Computed properties of AuCu4Sn3 (Pmm2)

The starting structure is that of SnCu (P6_3/mmc), with 1/4 of the Sn replaced by Au in one ordered arrangement.

How was it computed?
r2SCAN: meta-GGA DFT (our DFT code), gave the structure
HSE06: hybrid DFT (our DFT code), relaxed for itself
PBEsol: plane-wave DFT (our DFT code), relaxed for itself
HISS+SOC: hybrid DFT (our DFT code), relaxed for itself

Computing times, on virtual CPUs of a shared AMD EPYC server
Method | k-points | One run
r2SCAN (our DFT code) | 10×8×6 | 3 min on 1 CPU
PBEsol (our DFT code) | 10×8×6 | 98 s on 1 CPU
r2SCAN+SOC (our DFT code) | 10×8×6 | 2.7 min on 4 CPUs
MS-B86bl (VASP) | 10×8×6 | not given
HSE06 (our DFT code) | 8×7×5 | 65 s on 8 CPUs
HISS+SOC (our DFT code) | 8×7×5 | 5.2 min on 16 CPUs
One run is the wall time to compute the 8-atom cell from scratch, at fixed geometry with those k-points, plus any analysis of its bands, orbitals and charges, which differs between methods.

HSE06 tends to make a metal's bands too wide and its moments too large, so a GGA is often nearer to measurement. HISS+SOC tends to make a metal's bands too wide and its moments too large, so a GGA is often nearer to measurement. HISS is a doubly range-separated hybrid on PBE, with exact exchange only at middle range. The density of states is a broadened average over interpolated bands, and can be 20% or more from the value at the Fermi level itself.

What does the calculation predict?
Property | Method and value
Formation energy (eV/atom) | r2SCAN gives 0.060, HSE06 gives 0.048, PBEsol gives 0.009
Volume per atom (Å³) | r2SCAN gives 18.03, HSE06 gives 18.42, PBEsol gives 17.69, HISS+SOC gives 18.22
Density of states within 0.4 eV of E_F (states/eV per atom) | r2SCAN gives 0.38, HSE06 gives 0.33, PBEsol gives 0.39, HISS+SOC gives 0.31

It has no band gap in r2SCAN. It has none in HSE06 or HISS+SOC either.

What is known of its stability?
At 0 K, r2SCAN finds no imaginary vibration at the zone centre, though PBEsol finds almost no stiffness against one strain. In r2SCAN it is unstable against its elements.

Where are the atoms?
The crystal is orthorhombic (Pmm2). Its primitive cell in extended XYZ format, in Å:
8
Lattice="4.1167 0 0 0 5.0057 0 0 0 6.9998" pbc="T T T"
Cu 0 3.745 0.019
Cu 0 1.261 0.019
Cu 2.058 3.755 3.477
Cu 2.058 1.251 3.477
Sn 0 2.503 4.649
Sn 2.058 0 5.896
Sn 0 0 2.33
Au 2.058 2.503 1.132